Relaxed structures: Sn4Ge4S3Se5

In Sn4Ge4S3Se5, one Se atom in 10 (site 4 of 5) was replaced by Cl or Sb. All runs used one cell of 32 atoms, in which the atoms and the lattice relaxed.

Sn4Ge4S3Se5 (Pm), relaxed in vdW-DF3-opt1 (Quantum ESPRESSO):
{"group": "Pm", "cell": {"a": 8.635, "b": 3.963, "c": 11.126, "beta": 91.03}, "sites": [["Ge", "1a", 0.0542, 0, 0.8586], ["Ge", "1a", 0.6799, 0, 0.3778], ["Ge", "1b", 0.3047, 0.5, 0.6218], ["Ge", "1b", 0.9462, 0.5, 0.1437], ["S", "1a", 0.018, 0, 0.6409], ["S", "1b", 0.5013, 0.5, 0.3551], ["S", "1b", 0.9835, 0.5, 0.3603], ["Se", "1a", 0.2232, 0, 0.141], ["Se", "1a", 0.5011, 0, 0.6372], ["Se", "1a", 0.7465, 0, 0.1536], ["Se", "1b", 0.2538, 0.5, 0.8465], ["Se", "1b", 0.7803, 0.5, 0.8594], ["Sn", "1a", 0.1898, 0, 0.3908], ["Sn", "1a", 0.5604, 0, 0.8839], ["Sn", "1b", 0.4443, 0.5, 0.1208], ["Sn", "1b", 0.8127, 0.5, 0.6087]]}

Cl substituting for Se (site 4 of 5) in Sn4Ge4S3Se5 (Pm), 1 in 10, relaxed in r2SCAN+rVV10 (our DFT code):
32
Lattice="0 7.686 0 -9.1524 0 -0.0591 0.0744 -3.843 11.0984" pbc="T T T"
Sn -4.116 2.006 1.278
Sn -4.116 5.68 1.278
Ge -8.632 1.914 1.512
Ge -8.632 5.772 1.512
Se -2.103 3.843 1.567
Se -6.873 0 1.672
Cl -2.189 0 1.715
Se -6.882 3.843 1.673
S -9.018 1.935 3.896
S -4.603 1.929 3.851
S -9.018 5.751 3.896
S -4.603 5.757 3.851
Ge -6.137 0 4.128
Ge -6.134 3.843 4.166
Sn -1.664 3.843 4.314
Sn -1.512 0 4.647
Sn -7.397 -1.947 6.666
Sn -7.397 1.947 6.666
Ge -2.798 -1.936 6.903
Ge -2.798 1.936 6.903
Se -4.482 0 7.074
S -0.027 0 7.092
Se -4.486 3.843 7.063
S -0.04 3.843 7.128
Se -7.018 -1.921 9.424
Se -2.19 -1.932 9.363
Se -7.018 1.921 9.424
Se -2.19 1.932 9.363
Ge -0.489 0 9.531
Ge -0.429 3.843 9.516
Sn -5.14 0 9.756
Sn -5.116 3.843 9.801

Cl substituting for Se (site 4 of 5) in Sn4Ge4S3Se5 (Pm), 1 in 10, relaxed in rVV10 (our DFT code):
32
Lattice="0 7.9854 0 -9.0341 0 -0.098 0.1185 -3.9927 11.4327" pbc="T T T"
Sn -4.013 2.065 1.329
Sn -4.013 5.92 1.329
Ge -8.478 1.992 1.543
Ge -8.478 5.993 1.543
Se -1.979 3.993 1.571
Se -6.696 0 1.677
Cl -2.009 0 1.688
Se -6.673 3.993 1.684
S -8.822 2.004 3.989
S -4.421 1.998 3.961
S -8.822 5.982 3.989
S -4.421 5.987 3.961
Ge -5.997 0 4.213
Ge -5.983 3.993 4.259
Sn -1.612 3.993 4.413
Sn -1.475 0 4.702
Sn -7.307 -2.019 6.879
Sn -7.307 2.019 6.879
Ge -2.762 -2.011 7.118
Ge -2.762 2.011 7.118
Se -4.487 0 7.248
Se -4.49 3.993 7.242
S -0.073 0 7.29
S -0.091 3.993 7.334
Se -6.987 -1.992 9.72
Se -2.227 -2.006 9.657
Se -6.987 1.992 9.72
Se -2.227 2.006 9.657
Ge -0.497 0 9.801
Ge -0.438 3.993 9.783
Sn -5.061 0 10.009
Sn -5.058 3.993 10.049

Cl substituting for Se (site 4 of 5) in Sn4Ge4S3Se5 (Pm), 1 in 10, relaxed in vdW-DF3-opt1 (Quantum ESPRESSO):
32
Lattice="0 7.8353 0 -8.6707 0 -0.036 0.0422 -3.9177 11.1373" pbc="T T T"
Sn -3.992 2.034 1.317
Sn -3.992 5.801 1.317
Ge -8.257 1.959 1.497
Se -1.955 3.918 1.545
Ge -8.257 5.876 1.497
Se -6.493 0 1.642
Cl -2.014 0 1.665
Se -6.481 3.918 1.651
S -8.501 1.967 3.922
S -4.326 1.959 3.921
S -8.501 5.869 3.922
S -4.326 5.876 3.921
Ge -5.902 0 4.158
Ge -5.88 3.918 4.208
Sn -1.647 3.918 4.333
Sn -1.515 0 4.594
Sn -6.983 -1.977 6.731
Sn -6.983 1.977 6.731
Ge -2.581 -1.984 6.951
Ge -2.581 1.984 6.951
Se -4.303 0 7.066
S -0.108 0 7.124
Se -4.309 3.918 7.064
S -0.131 3.918 7.155
Se -6.711 -1.956 9.514
Se -2.137 -1.969 9.459
Se -6.711 1.956 9.514
Se -2.137 1.969 9.459
Ge -0.42 0 9.607
Ge -0.357 3.918 9.586
Sn -4.784 0 9.771
Sn -4.778 3.918 9.828

Sb substituting for Se (site 4 of 5) in Sn4Ge4S3Se5 (Pm), 1 in 10, spin-polarized, relaxed in r2SCAN+rVV10 (our DFT code):
32
Lattice="0 7.8043 0 -8.985 0 -0.1212 0.1508 -3.9022 11.1734" pbc="T T T"
Sb -1.838 0 1.313
Sn -3.904 1.977 1.277
Sn -3.904 5.827 1.277
Ge -8.434 1.939 1.604
Se -2.067 3.902 1.581
Ge -8.434 5.865 1.604
Se -6.725 0 1.711
Se -6.679 3.902 1.689
S -4.477 1.945 3.856
S -4.477 5.86 3.856
S -8.823 1.961 3.953
S -8.823 5.843 3.953
Ge -5.978 0 4.177
Ge -5.991 3.902 4.151
Sn -1.622 0 4.265
Sn -1.607 3.902 4.417
Sn -7.234 -1.955 6.699
Sn -7.234 1.955 6.699
Ge -2.732 -1.933 6.856
Ge -2.732 1.933 6.856
Se -4.391 3.902 7.12
S 0.007 3.902 7.126
Se -4.391 0 7.161
S 0.016 0 7.168
Se -2.124 -1.941 9.308
Se -2.124 1.941 9.308
Se -6.868 -1.96 9.491
Ge -0.404 0 9.533
Se -6.868 1.96 9.491
Ge -0.464 3.902 9.571
Sn -5 3.902 9.838
Sn -5.021 0 9.926

Sb substituting for Se (site 4 of 5) in Sn4Ge4S3Se5 (Pm), 1 in 10, spin-polarized, relaxed in rVV10 (our DFT code):
32
Lattice="0 8.0722 0 -8.9031 0 -0.2002 0.2422 -4.0361 11.5726" pbc="T T T"
Sb -1.677 0 1.324
Sn -3.787 2.084 1.351
Sn -3.787 5.988 1.351
Ge -8.24 1.985 1.625
Se -6.438 4.036 1.624
Se -1.831 4.036 1.593
Ge -8.24 6.087 1.625
Se -6.481 0 1.694
S -8.598 2.022 4.037
S -4.273 2.018 3.999
S -8.598 6.05 4.037
S -4.273 6.054 3.999
Ge -5.84 4.036 4.214
Ge -5.819 0 4.255
Sn -1.511 0 4.381
Sn -1.492 4.036 4.508
Sn -7.178 -2.021 6.948
Sn -7.178 2.021 6.948
Ge -2.692 -2.005 7.119
Ge -2.692 2.005 7.119
Se -4.408 0 7.282
Se -4.412 4.036 7.291
S -0.046 4.036 7.339
S -0.056 0 7.412
Se -2.2 -2.01 9.668
Se -2.2 2.01 9.668
Se -6.891 -2.033 9.816
Ge -0.431 0 9.845
Se -6.891 2.033 9.816
Ge -0.494 4.036 9.864
Sn -4.973 0 10.113
Sn -4.947 4.036 10.096
